Relaxed structures: SnAs

In SnAs, every As atom was replaced by P or Sb. Each began in the structure of SnAs, and the atoms and the lattice relaxed within its symmetry.

SnAs (Fm-3m), relaxed in revTPSS (VASP):
{"group": "Fm-3m", "cell": {"a": 5.726}, "sites": [["As", "4a", 0, 0, 0], ["Sn", "4b", 0, 0, 0.5]]}

SnP (Fm-3m), relaxed in revTPSS (VASP):
{"group": "Fm-3m", "cell": {"a": 5.536}, "sites": [["P", "4a", 0, 0, 0], ["Sn", "4b", 0, 0, 0.5]]}

SnSb (Fm-3m), relaxed in revTPSS (VASP):
{"group": "Fm-3m", "cell": {"a": 6.094}, "sites": [["Sb", "4a", 0, 0, 0], ["Sn", "4b", 0, 0, 0.5]]}

SnP (Fm-3m), held on the lattice of SnAs, relaxed in PBEsol (Quantum ESPRESSO):
{"group": "Fm-3m", "cell": {"a": 5.709}, "sites": [["P", "4a", 0, 0, 0], ["Sn", "4b", 0, 0, 0.5]]}

SnP (Fm-3m), held on the lattice of SnAs, relaxed in revTPSS (VASP):
{"group": "Fm-3m", "cell": {"a": 5.726}, "sites": [["P", "4a", 0, 0, 0], ["Sn", "4b", 0, 0, 0.5]]}

SnP (Fm-3m), held on the lattice of SnAs, relaxed in LDA (CP2K):
{"group": "Fm-3m", "cell": {"a": 5.666}, "sites": [["P", "4a", 0, 0, 0], ["Sn", "4b", 0, 0, 0.5]]}
